Relaxed structures: Hf2ZrS2Se4

One point defect at a time was put into Hf2ZrS2Se4: S vacancy (next to 3 Zr); Se vacancy (site 4 of 4); Zr-on-Hf antisite (next to 3 S and 3 Se). The perfect cell has 36 atoms. Its lattice was held, and the atoms relaxed.

Hf2ZrS2Se4 (P3m1), relaxed in rev-vdW-DF2 (VASP):
{"group": "P3m1", "cell": {"a": 3.705, "c": 18.156}, "sites": [["Hf", "1a", 0, 0, 0.3403], ["Hf", "1a", 0, 0, 0.9981], ["S", "1b", "1/3", "2/3", 0.4166], ["S", "1b", "1/3", "2/3", 0.7478], ["Se", "1b", "1/3", "2/3", 0.0858], ["Se", "1c", "2/3", "1/3", 0.2512], ["Se", "1c", "2/3", "1/3", 0.5796], ["Se", "1c", "2/3", "1/3", 0.9104], ["Zr", "1a", 0, 0, 0.6703]]}

A neutral S vacancy (next to 3 Zr) in Hf2ZrS2Se4 (P3m1), 36-atom cell, spin-polarized, relaxed in r2SCAN+rVV10 (VASP):
{"group": "P3m1", "cell": {"a": 7.446, "c": 18.285}, "sites": [["Hf", "1b", "1/3", "2/3", 0.0036], ["Hf", "1b", "1/3", "2/3", 0.6595], ["Hf", "3d", 0.3332, 0.1666, 0.6597], ["Hf", "3d", 0.3336, 0.1668, 0.002], ["S", "1a", 0, 0, 0.585], ["S", "3d", 0.5, 0.0001, 0.5849], ["S", "3d", 0.5015, 0.0029, 0.2526], ["Se", "1a", 0, 0, 0.9163], ["Se", "1c", "2/3", "1/3", 0.0875], ["Se", "1c", "2/3", "1/3", 0.4212], ["Se", "1c", "2/3", "1/3", 0.7466], ["Se", "3d", 0.0014, 0.5007, 0.9169], ["Se", "3d", 0.1656, 0.3311, 0.4171], ["Se", "3d", 0.1658, 0.3317, 0.0884], ["Se", "3d", 0.1668, 0.3335, 0.7465], ["Zr", "1b", "1/3", "2/3", 0.3291], ["Zr", "3d", 0.3429, 0.1714, 0.3316]]}

A neutral S vacancy (next to 3 Zr) in Hf2ZrS2Se4 (P3m1), 36-atom cell, spin-polarized, relaxed in rev-vdW-DF2 (VASP):
{"group": "P3m1", "cell": {"a": 7.409, "c": 18.156}, "sites": [["Hf", "1b", "1/3", "2/3", 0.0035], ["Hf", "1b", "1/3", "2/3", 0.6591], ["Hf", "3d", 0.3332, 0.1666, 0.6594], ["Hf", "3d", 0.3337, 0.1668, 0.0016], ["S", "1a", 0, 0, 0.5831], ["S", "3d", 0.5001, 0.0001, 0.5828], ["S", "3d", 0.5013, 0.0027, 0.2515], ["Se", "1a", 0, 0, 0.9139], ["Se", "1c", "2/3", "1/3", 0.0893], ["Se", "1c", "2/3", "1/3", 0.4234], ["Se", "1c", "2/3", "1/3", 0.7484], ["Se", "3d", 0.0016, 0.5008, 0.9145], ["Se", "3d", 0.165, 0.3299, 0.419], ["Se", "3d", 0.1657, 0.3314, 0.0902], ["Se", "3d", 0.1668, 0.3336, 0.7483], ["Zr", "1b", "1/3", "2/3", 0.3298], ["Zr", "3d", 0.3448, 0.1724, 0.3317]]}

A neutral Se vacancy (site 4 of 4) in Hf2ZrS2Se4 (P3m1), 36-atom cell, spin-polarized, relaxed in r2SCAN+rVV10 (VASP):
{"group": "P3m1", "cell": {"a": 7.446, "c": 18.285}, "sites": [["Hf", "1c", "2/3", "1/3", 0.0031], ["Hf", "1c", "2/3", "1/3", 0.66], ["Hf", "3d", 0.1666, 0.3333, 0.66], ["Hf", "3d", 0.1705, 0.341, 0.0003], ["S", "1b", "1/3", "2/3", 0.2534], ["S", "1b", "1/3", "2/3", 0.5855], ["S", "3d", 0.3323, 0.1662, 0.2528], ["S", "3d", 0.3334, 0.1667, 0.5855], ["Se", "1a", 0, 0, 0.4186], ["Se", "1a", 0, 0, 0.7471], ["Se", "1b", "1/3", "2/3", 0.9139], ["Se", "3d", 0.0031, 0.5016, 0.0883], ["Se", "3d", 0.3311, 0.1655, 0.9177], ["Se", "3d", 0.5001, 0.0002, 0.7471], ["Se", "3d", 0.5004, 0.0008, 0.4183], ["Zr", "1c", "2/3", "1/3", 0.329], ["Zr", "3d", 0.1667, 0.3334, 0.3298]]}

A neutral Se vacancy (site 4 of 4) in Hf2ZrS2Se4 (P3m1), 36-atom cell, spin-polarized, relaxed in rev-vdW-DF2 (VASP):
{"group": "P3m1", "cell": {"a": 7.409, "c": 18.156}, "sites": [["Hf", "1a", 0, 0, 0.0026], ["Hf", "1a", 0, 0, 0.6601], ["Hf", "3d", 0.0001, 0.5001, 0.66], ["Hf", "3d", 0.5037, 0.0074, 0.0004], ["S", "1c", "2/3", "1/3", 0.2521], ["S", "1c", "2/3", "1/3", 0.5839], ["S", "3d", 0.1666, 0.3331, 0.584], ["S", "3d", 0.1672, 0.3343, 0.2514], ["Se", "1b", "1/3", "2/3", 0.4205], ["Se", "1b", "1/3", "2/3", 0.7493], ["Se", "1c", "2/3", "1/3", 0.912], ["Se", "3d", 0.168, 0.336, 0.9153], ["Se", "3d", 0.3326, 0.1663, 0.4201], ["Se", "3d", 0.3333, 0.1667, 0.7494], ["Se", "3d", 0.3364, 0.1682, 0.0901], ["Zr", "1a", 0, 0, 0.329], ["Zr", "3d", 0.0001, 0.5, 0.3297]]}

A neutral Zr-on-Hf antisite (next to 3 S and 3 Se) in Hf2ZrS2Se4 (P3m1), 36-atom cell, relaxed in r2SCAN+rVV10 (VASP):
{"group": "P3m1", "cell": {"a": 7.446, "c": 18.285}, "sites": [["Hf", "1a", 0, 0, 0.002], ["Hf", "3d", 0, 0.5, 0.002], ["Hf", "3d", 0.0002, 0.5001, 0.66], ["S", "1c", "2/3", "1/3", 0.2537], ["S", "1c", "2/3", "1/3", 0.5854], ["S", "3d", 0.1666, 0.3333, 0.2537], ["S", "3d", 0.1689, 0.3378, 0.5846], ["Se", "1b", "1/3", "2/3", 0.0877], ["Se", "1b", "1/3", "2/3", 0.4186], ["Se", "1b", "1/3", "2/3", 0.7472], ["Se", "1c", "2/3", "1/3", 0.9164], ["Se", "3d", 0.1667, 0.3333, 0.9164], ["Se", "3d", 0.3333, 0.1667, 0.0877], ["Se", "3d", 0.3334, 0.1667, 0.4186], ["Se", "3d", 0.3352, 0.1676, 0.7472], ["Zr", "1a", 0, 0, 0.3299], ["Zr", "1a", 0, 0, 0.6593], ["Zr", "3d", 0, 0.5, 0.3299]]}

A neutral Zr-on-Hf antisite (next to 3 S and 3 Se) in Hf2ZrS2Se4 (P3m1), 36-atom cell, relaxed in rev-vdW-DF2 (VASP):
{"group": "P3m1", "cell": {"a": 7.409, "c": 18.156}, "sites": [["Hf", "1a", 0, 0, 0.0019], ["Hf", "3d", 0, 0.5, 0.0019], ["Hf", "3d", 0.0002, 0.5001, 0.6599], ["S", "1c", "2/3", "1/3", 0.2522], ["S", "1c", "2/3", "1/3", 0.5837], ["S", "3d", 0.1666, 0.3333, 0.2522], ["S", "3d", 0.1686, 0.3373, 0.583], ["Se", "1b", "1/3", "2/3", 0.0896], ["Se", "1b", "1/3", "2/3", 0.4203], ["Se", "1b", "1/3", "2/3", 0.7492], ["Se", "1c", "2/3", "1/3", 0.9141], ["Se", "3d", 0.1666, 0.3333, 0.9142], ["Se", "3d", 0.3334, 0.1667, 0.0896], ["Se", "3d", 0.3334, 0.1667, 0.4204], ["Se", "3d", 0.3348, 0.1674, 0.7492], ["Zr", "1a", 0, 0, 0.3297], ["Zr", "1a", 0, 0, 0.6592], ["Zr", "3d", 0.5, 0, 0.3297]]}
